Relaxed structures: C5H12O4

Hydrostatic pressure was applied to C5H12O4. The atoms and the lattice relaxed at each pressure.

C5H12O4 (I-4), relaxed in HSE06+D3 (VASP):
{"group": "I-4", "cell": {"a": 6.014, "c": 8.422}, "sites": [["C", "2a", 0, 0, 0], ["C", "8g", 0.1271, 0.8385, 0.8935], ["H", "8g", 0.0096, 0.7483, 0.8185], ["H", "8g", 0.0694, 0.238, 0.1855], ["H", "8g", 0.0982, 0.7683, 0.5014], ["O", "8g", 0.1796, 0.2508, 0.518]]}

C5H12O4 (I-4), relaxed in rVV10 (our DFT code):
{"group": "I-4", "cell": {"a": 6.082, "c": 8.318}, "sites": [["C", "2b", 0, 0, 0.5], ["C", "8g", 0.1258, 0.8378, 0.3914], ["H", "8g", 0.009, 0.7479, 0.315], ["H", "8g", 0.0724, 0.2389, 0.6882], ["H", "8g", 0.1018, 0.7695, 0.0038], ["O", "8g", 0.1771, 0.2541, 0.0159]]}

C5H12O4 (I-4), relaxed in r2SCAN+D3(BJ) (our DFT code):
{"group": "I-4", "cell": {"a": 6.027, "c": 8.356}, "sites": [["C", "2a", 0, 0, 0], ["C", "8g", 0.1244, 0.8368, 0.8924], ["H", "8g", 0.0059, 0.7481, 0.8171], ["H", "8g", 0.073, 0.2372, 0.1868], ["H", "8g", 0.1056, 0.7699, 0.5041], ["O", "8g", 0.1757, 0.2563, 0.5173]]}

C5H12O4 (I-4), at 2 GPa, relaxed in HSE06+D3 (VASP):
{"group": "I-4", "cell": {"a": 5.944, "c": 8.031}, "sites": [["C", "2d", 0, 0.5, 0.75], ["C", "8g", 0.1278, 0.3372, 0.6387], ["H", "8g", 0.0094, 0.2469, 0.5595], ["H", "8g", 0.0702, 0.7412, 0.9434], ["H", "8g", 0.096, 0.2705, 0.2534], ["O", "8g", 0.1765, 0.7506, 0.2677]]}

C5H12O4 (I-4), at 2 GPa, relaxed in rVV10 (our DFT code):
{"group": "I-4", "cell": {"a": 6.004, "c": 7.965}, "sites": [["C", "2a", 0, 0, 0], ["C", "8g", 0.1256, 0.8354, 0.887], ["H", "8g", 0.0071, 0.7457, 0.8068], ["H", "8g", 0.0752, 0.242, 0.1954], ["H", "8g", 0.1016, 0.773, 0.507], ["O", "8g", 0.1723, 0.2558, 0.5151]]}

C5H12O4 (I-4), at 2 GPa, relaxed in r2SCAN+D3(BJ) (our DFT code):
{"group": "I-4", "cell": {"a": 5.945, "c": 7.98}, "sites": [["C", "2a", 0, 0, 0], ["C", "8g", 0.1234, 0.8333, 0.8879], ["H", "8g", 0.0024, 0.7445, 0.8095], ["H", "8g", 0.0775, 0.2392, 0.1952], ["H", "8g", 0.1056, 0.7739, 0.5073], ["O", "8g", 0.1702, 0.2583, 0.5162]]}

C5H12O4 (I-4), at 4 GPa, relaxed in HSE06+D3 (VASP):
{"group": "I-4", "cell": {"a": 5.881, "c": 7.808}, "sites": [["C", "2d", 0, 0.5, 0.75], ["C", "8g", 0.1278, 0.3352, 0.636], ["H", "8g", 0.0081, 0.245, 0.5542], ["H", "8g", 0.0724, 0.7442, 0.9476], ["H", "8g", 0.0954, 0.2732, 0.2559], ["O", "8g", 0.1728, 0.7519, 0.2666]]}

C5H12O4 (I-4), at 4 GPa, relaxed in rVV10 (our DFT code):
{"group": "I-4", "cell": {"a": 5.942, "c": 7.773}, "sites": [["C", "2a", 0, 0, 0], ["C", "8g", 0.1249, 0.833, 0.8847], ["H", "8g", 0.0049, 0.7436, 0.8025], ["H", "8g", 0.0782, 0.2441, 0.1993], ["H", "8g", 0.1023, 0.7759, 0.5097], ["O", "8g", 0.1681, 0.2579, 0.5139]]}

C5H12O4 (I-4), at 4 GPa, relaxed in r2SCAN+D3(BJ) (our DFT code):
{"group": "I-4", "cell": {"a": 5.876, "c": 7.782}, "sites": [["C", "2d", 0, 0.5, 0.75], ["C", "8g", 0.1232, 0.3308, 0.6356], ["H", "8g", 0.0007, 0.2424, 0.5548], ["H", "8g", 0.0806, 0.7424, 0.9486], ["H", "8g", 0.1059, 0.2774, 0.2605], ["O", "8g", 0.1655, 0.7604, 0.2646]]}

C5H12O4 (I-4), at 6 GPa, relaxed in HSE06+D3 (VASP):
{"group": "I-4", "cell": {"a": 5.826, "c": 7.658}, "sites": [["C", "2b", 0, 0, 0.5], ["C", "8g", 0.1271, 0.8329, 0.3842], ["H", "8g", 0.0059, 0.7431, 0.3007], ["H", "8g", 0.0754, 0.2461, 0.7005], ["H", "8g", 0.0965, 0.7759, 0.0087], ["O", "8g", 0.1687, 0.2542, 0.0155]]}

C5H12O4 (I-4), at 6 GPa, relaxed in rVV10 (our DFT code):
{"group": "I-4", "cell": {"a": 5.885, "c": 7.633}, "sites": [["C", "2a", 0, 0, 0], ["C", "8g", 0.1244, 0.8306, 0.8832], ["H", "8g", 0.0029, 0.7415, 0.7992], ["H", "8g", 0.0815, 0.2466, 0.2016], ["H", "8g", 0.1036, 0.779, 0.5127], ["O", "8g", 0.1638, 0.2606, 0.5122]]}

C5H12O4 (I-4), at 6 GPa, relaxed in r2SCAN+D3(BJ) (our DFT code):
{"group": "I-4", "cell": {"a": 5.814, "c": 7.65}, "sites": [["C", "2a", 0, 0, 0], ["C", "8g", 0.1225, 0.8281, 0.8842], ["H", "8g", 0.0016, 0.2597, 0.8016], ["H", "8g", 0.0841, 0.2451, 0.2006], ["H", "8g", 0.1076, 0.781, 0.5139], ["O", "8g", 0.1605, 0.2634, 0.5132]]}

C5H12O4 (I-4), at 8 GPa, relaxed in HSE06+D3 (VASP):
{"group": "I-4", "cell": {"a": 5.776, "c": 7.544}, "sites": [["C", "2a", 0, 0, 0], ["C", "8g", 0.1263, 0.8305, 0.8829], ["H", "8g", 0.0036, 0.7413, 0.798], ["H", "8g", 0.0785, 0.248, 0.2025], ["H", "8g", 0.0982, 0.7787, 0.5114], ["O", "8g", 0.1646, 0.2569, 0.5143]]}

C5H12O4 (I-4), at 8 GPa, relaxed in rVV10 (our DFT code):
{"group": "I-4", "cell": {"a": 5.83, "c": 7.541}, "sites": [["C", "2d", 0, 0.5, 0.75], ["C", "8g", 0.1235, 0.328, 0.6324], ["H", "8g", 0.0006, 0.2397, 0.547], ["H", "8g", 0.085, 0.7489, 0.9526], ["H", "8g", 0.1058, 0.2823, 0.2659], ["O", "8g", 0.1591, 0.7639, 0.2607]]}

C5H12O4 (I-4), at 8 GPa, relaxed in r2SCAN+D3(BJ) (our DFT code):
{"group": "I-4", "cell": {"a": 5.758, "c": 7.552}, "sites": [["C", "2a", 0, 0, 0], ["C", "8g", 0.1217, 0.8255, 0.8833], ["H", "8g", 0.0038, 0.2615, 0.7992], ["H", "8g", 0.0877, 0.2476, 0.2017], ["H", "8g", 0.1096, 0.7845, 0.5171], ["O", "8g", 0.1556, 0.2666, 0.5115]]}
